Trigonal NiBi2PbO6 from first principles

NiBi2PbO6 was modelled from NiBi2SnO6 (R3; itself made from BiFeO3 by substitution) by replacing Sn by Pb.

Structure relaxed by PBEsol in the program GPAW. Also run on that structure: the hybrid PBEsol0 (VASP) and PBE+U (VASP; U = 5.3 eV on Ni d).

Computing times, on virtual CPUs of a shared server
Method | k-points | One run
PBEsol (GPAW) | 6×6×6 | 2.6 min on 8 CPUs
PBE+U (VASP) | 6×6×6 | not given
r2SCAN (VASP) | 6×6×6 | not given
PBEsol0 (VASP) | 3×3×3 | not given
One run is the wall time to compute the 10-atom cell from scratch, at fixed geometry with those k-points, plus any analysis of its bands, orbitals and charges, which differs between methods.

The PBEsol0 k-mesh misses a band edge, which was reached by a step of 0.20 eV along the PBEsol bands. Spin-orbit coupling is left out of the properties listed below, though the crystal holds Bi and Pb. In PBE+U, the valence edge lies off the points of symmetry and was only roughly located, which at times puts the hole mass 10% or more off. The spins were started parallel, and another order may lie lower.

data_NiBi2PbO6
_symmetry_space_group_name_H-M 'R3'
_symmetry_Int_Tables_number 146
_cell_length_a 5.768
_cell_length_b 5.768
_cell_length_c 14.172
_cell_angle_alpha 90
_cell_angle_beta 90
_cell_angle_gamma 120
loop_
_atom_site_label
_atom_site_fract_x
_atom_site_fract_y
_atom_site_fract_z
O1 0.3533 0.2681 0.2184
O2 0.0448 0.4305 0.0451
Ni1 0 0 0.2817
Pb1 0 0 0.775
Bi1 0 0 0.5009
Bi2 0 0 0.9981

Ni has 6 O at 2.05 to 2.06 Å; Bi has 6 O at 2.30 to 2.47 Å; Pb has 6 O at 2.16 to 2.27 Å.

At 0 K, the machine-learned potential MACE-MPA-0 finds no imaginary vibration in a supercell of 80 atoms.

Band gap (eV): PBEsol gives 0.36, PBEsol0 gives 3.23, PBE+U gives 1.61
Formation energy (eV/atom): PBEsol gives −0.999
Spin moment per atom (μB): PBEsol gives 0.20, PBEsol0 gives 0.20, PBE+U gives 0.20
Volume per atom (Å³): PBEsol gives 13.61
Harmonic-mean electron mass (m_e): PBEsol gives 1.461, PBE+U gives 1.465
Harmonic-mean hole mass (m_e): PBE+U gives 2.29

In PBEsol the valence edge is mainly Ni d and O p; the conduction edge is mainly Ni d.